Relaxed structures: Cd4MgHgBe2Te8

Shear strain was applied to Cd4MgHgBe2Te8 between [001] and [010]. The strain is the decrease of the right angle between them, in hundredths of a radian. Indices refer to the conventional cell of the ordered crystal (Imm2). Only the atoms relaxed in the strained cells.

Cd4MgHgBe2Te8 (Imm2), relaxed in HSE06 (VASP):
{"group": "Imm2", "cell": {"a": 8.875, "b": 8.942, "c": 12.718}, "sites": [["Be", "2a", 0, 0, 0.0004], ["Be", "2b", 0, 0.5, 0.5012], ["Cd", "8e", 0.2492, 0.2458, 0.7499], ["Hg", "2b", 0, 0.5, 0.0031], ["Mg", "2a", 0, 0, 0.5045], ["Te", "4c", 0.2447, 0, 0.3762], ["Te", "4c", 0.2498, 0, 0.8939], ["Te", "4d", 0, 0.2267, 0.1136], ["Te", "4d", 0, 0.2705, 0.6118]]}

Cd4MgHgBe2Te8 (Imm2), relaxed in PBEsol (VASP):
{"group": "Imm2", "cell": {"a": 8.804, "b": 8.892, "c": 12.592}, "sites": [["Be", "2a", 0, 0, 0.0007], ["Be", "2b", 0, 0.5, 0.4999], ["Cd", "8e", 0.2497, 0.2456, 0.25], ["Hg", "2b", 0, 0.5, 0.9974], ["Mg", "2a", 0, 0, 0.4927], ["Te", "4c", 0.2437, 0, 0.6243], ["Te", "4c", 0.25, 0, 0.1067], ["Te", "4d", 0, 0.2267, 0.8865], ["Te", "4d", 0, 0.2722, 0.3871]]}

Cd4MgHgBe2Te8 (Imm2), relaxed in r2SCAN (VASP):
{"group": "Imm2", "cell": {"a": 8.887, "b": 8.957, "c": 12.725}, "sites": [["Be", "2a", 0, 0, 0.0001], ["Be", "2b", 0, 0.5, 0.5013], ["Cd", "8e", 0.2488, 0.2457, 0.7499], ["Hg", "2b", 0, 0.5, 0.0039], ["Mg", "2a", 0, 0, 0.5043], ["Te", "4c", 0.2447, 0, 0.376], ["Te", "4c", 0.2498, 0, 0.8932], ["Te", "4d", 0, 0.2264, 0.1142], ["Te", "4d", 0, 0.2697, 0.6119]]}

Cd4MgHgBe2Te8 (Imm2), +1.2% shear strain between [001] and [010], relaxed in HSE06 (VASP):
{"group": "Cm", "cell": {"a": 15.46, "b": 8.875, "c": 8.942, "beta": 124.65}, "sites": [["Be", "2a", 0.0003, 0, 0.0002], ["Be", "2a", 0.0012, 0.5, 0.001], ["Cd", "4b", 0.2496, 0.2508, 0.5049], ["Cd", "4b", 0.2503, 0.2508, 0.9973], ["Hg", "2a", 0.003, 0, 0.5039], ["Mg", "2a", 0.0046, 0.5, 0.5051], ["Te", "2a", 0.1117, 0.5, 0.3402], ["Te", "2a", 0.1121, 0.5, 0.8817], ["Te", "2a", 0.1135, 0, 0.3391], ["Te", "2a", 0.1138, 0, 0.8861], ["Te", "4b", 0.3762, 0.2446, 0.3759], ["Te", "4b", 0.3939, 0.2502, 0.8933]]}

Cd4MgHgBe2Te8 (Imm2), +1.2% shear strain between [001] and [010], relaxed in PBEsol (VASP):
{"group": "Cm", "cell": {"a": 15.328, "b": 8.804, "c": 8.892, "beta": 124.77}, "sites": [["Be", "2a", 0.0001, 0.5, 0], ["Be", "2a", 0.4993, 0.5, 0.9992], ["Cd", "4b", 0.2497, 0.2503, 0.5053], ["Cd", "4b", 0.2503, 0.2502, 0.9972], ["Hg", "2a", 0.0026, 0, 0.5033], ["Mg", "2a", 0.0074, 0.5, 0.5079], ["Te", "2a", 0.1127, 0.5, 0.3395], ["Te", "2a", 0.1131, 0.5, 0.8843], ["Te", "2a", 0.1134, 0, 0.3389], ["Te", "2a", 0.1136, 0, 0.8858], ["Te", "4b", 0.3757, 0.2437, 0.3754], ["Te", "4b", 0.3933, 0.25, 0.8926]]}

Cd4MgHgBe2Te8 (Imm2), +1.2% shear strain between [001] and [010], relaxed in r2SCAN (VASP):
{"group": "Cm", "cell": {"a": 15.474, "b": 8.887, "c": 8.957, "beta": 124.68}, "sites": [["Be", "2a", 0.0001, 0, 0.9999], ["Be", "2a", 0.0012, 0.5, 0.0009], ["Cd", "4b", 0.2495, 0.2511, 0.505], ["Cd", "4b", 0.2504, 0.2512, 0.9974], ["Hg", "2a", 0.0039, 0, 0.505], ["Mg", "2a", 0.0043, 0.5, 0.5048], ["Te", "2a", 0.1117, 0.5, 0.3408], ["Te", "2a", 0.1121, 0.5, 0.8808], ["Te", "2a", 0.114, 0, 0.3394], ["Te", "2a", 0.1145, 0, 0.8871], ["Te", "4b", 0.3761, 0.2448, 0.3758], ["Te", "4b", 0.3932, 0.2502, 0.8925]]}

Cd4MgHgBe2Te8 (Imm2), +2.4% shear strain between [001] and [010], relaxed in HSE06 (VASP):
{"group": "Cm", "cell": {"a": 15.372, "b": 8.875, "c": 8.943, "beta": 124.19}, "sites": [["Be", "2a", 0.0003, 0, 0], ["Be", "2a", 0.0011, 0.5, 0.0007], ["Cd", "4b", 0.2492, 0.2508, 0.5057], ["Cd", "4b", 0.2506, 0.2508, 0.9989], ["Hg", "2a", 0.0031, 0, 0.5049], ["Mg", "2a", 0.0046, 0.5, 0.5057], ["Te", "2a", 0.1115, 0.5, 0.339], ["Te", "2a", 0.1123, 0.5, 0.8809], ["Te", "2a", 0.1133, 0, 0.3379], ["Te", "2a", 0.114, 0, 0.8853], ["Te", "4b", 0.3763, 0.2447, 0.3757], ["Te", "4b", 0.3939, 0.2502, 0.8926]]}

Cd4MgHgBe2Te8 (Imm2), +2.4% shear strain between [001] and [010], relaxed in PBEsol (VASP):
{"group": "Cm", "cell": {"a": 15.241, "b": 8.804, "c": 8.893, "beta": 124.31}, "sites": [["Be", "2a", 0.0001, 0.5, 0.9999], ["Be", "2a", 0.4992, 0.5, 0.9991], ["Cd", "4b", 0.2493, 0.2504, 0.5061], ["Cd", "4b", 0.2506, 0.2502, 0.9988], ["Hg", "2a", 0.0027, 0, 0.5044], ["Mg", "2a", 0.0073, 0.5, 0.5085], ["Te", "2a", 0.1124, 0.5, 0.3383], ["Te", "2a", 0.1133, 0.5, 0.8836], ["Te", "2a", 0.1133, 0, 0.3376], ["Te", "2a", 0.1138, 0, 0.885], ["Te", "4b", 0.3758, 0.2438, 0.3751], ["Te", "4b", 0.3933, 0.25, 0.8919]]}

Cd4MgHgBe2Te8 (Imm2), +2.4% shear strain between [001] and [010], relaxed in r2SCAN (VASP):
{"group": "Cm", "cell": {"a": 15.386, "b": 8.887, "c": 8.958, "beta": 124.22}, "sites": [["Be", "2a", 0.0011, 0.5, 0.0005], ["Be", "2a", 0.5, 0.5, 0.9996], ["Cd", "4b", 0.249, 0.2511, 0.5057], ["Cd", "4b", 0.2508, 0.2513, 0.9991], ["Hg", "2a", 0.0041, 0, 0.5062], ["Mg", "2a", 0.0043, 0.5, 0.5052], ["Te", "2a", 0.1114, 0.5, 0.3395], ["Te", "2a", 0.1124, 0.5, 0.88], ["Te", "2a", 0.1138, 0, 0.3381], ["Te", "2a", 0.1148, 0, 0.8865], ["Te", "4b", 0.3761, 0.2448, 0.3757], ["Te", "4b", 0.3932, 0.2502, 0.8917]]}

Cd4MgHgBe2Te8 (Imm2), +3.6% shear strain between [001] and [010], relaxed in HSE06 (VASP):
{"group": "Cm", "cell": {"a": 15.285, "b": 8.875, "c": 8.943, "beta": 123.72}, "sites": [["Be", "2a", 0.0001, 0, 0.9996], ["Be", "2a", 0.001, 0.5, 0.0003], ["Cd", "4b", 0.2487, 0.2508, 0.5063], ["Cd", "4b", 0.2509, 0.2508, 0.0007], ["Hg", "2a", 0.0033, 0, 0.5059], ["Mg", "2a", 0.0047, 0.5, 0.5063], ["Te", "2a", 0.1113, 0.5, 0.3378], ["Te", "2a", 0.1126, 0.5, 0.8803], ["Te", "2a", 0.1132, 0, 0.3366], ["Te", "2a", 0.1142, 0, 0.8846], ["Te", "4b", 0.3764, 0.2447, 0.3756], ["Te", "4b", 0.3938, 0.2502, 0.8918]]}

Cd4MgHgBe2Te8 (Imm2), +3.6% shear strain between [001] and [010], relaxed in PBEsol (VASP):
{"group": "Cm", "cell": {"a": 15.154, "b": 8.804, "c": 8.894, "beta": 123.85}, "sites": [["Be", "2a", 0.499, 0.5, 0.9987], ["Be", "2a", 0.4999, 0, 0.9995], ["Cd", "4b", 0.2487, 0.2504, 0.5067], ["Cd", "4b", 0.2511, 0.2502, 0.0007], ["Hg", "2a", 0.0029, 0, 0.5053], ["Mg", "2a", 0.0074, 0.5, 0.5093], ["Te", "2a", 0.1122, 0.5, 0.337], ["Te", "2a", 0.1131, 0, 0.3361], ["Te", "2a", 0.1137, 0.5, 0.883], ["Te", "2a", 0.114, 0, 0.8842], ["Te", "4b", 0.3759, 0.2438, 0.3751], ["Te", "4b", 0.3932, 0.25, 0.8909]]}

Cd4MgHgBe2Te8 (Imm2), +3.6% shear strain between [001] and [010], relaxed in r2SCAN (VASP):
{"group": "Cm", "cell": {"a": 15.299, "b": 8.887, "c": 8.958, "beta": 123.75}, "sites": [["Be", "2a", 0.001, 0.5, 0], ["Be", "2a", 0.4998, 0.5, 0.9992], ["Cd", "4b", 0.2485, 0.2511, 0.5063], ["Cd", "4b", 0.2512, 0.2514, 0.001], ["Hg", "2a", 0.0044, 0, 0.5076], ["Mg", "2a", 0.0043, 0.5, 0.5057], ["Te", "2a", 0.1112, 0.5, 0.3381], ["Te", "2a", 0.1126, 0.5, 0.8792], ["Te", "2a", 0.1136, 0, 0.3367], ["Te", "2a", 0.1152, 0, 0.886], ["Te", "4b", 0.3763, 0.2449, 0.3757], ["Te", "4b", 0.393, 0.2502, 0.8908]]}
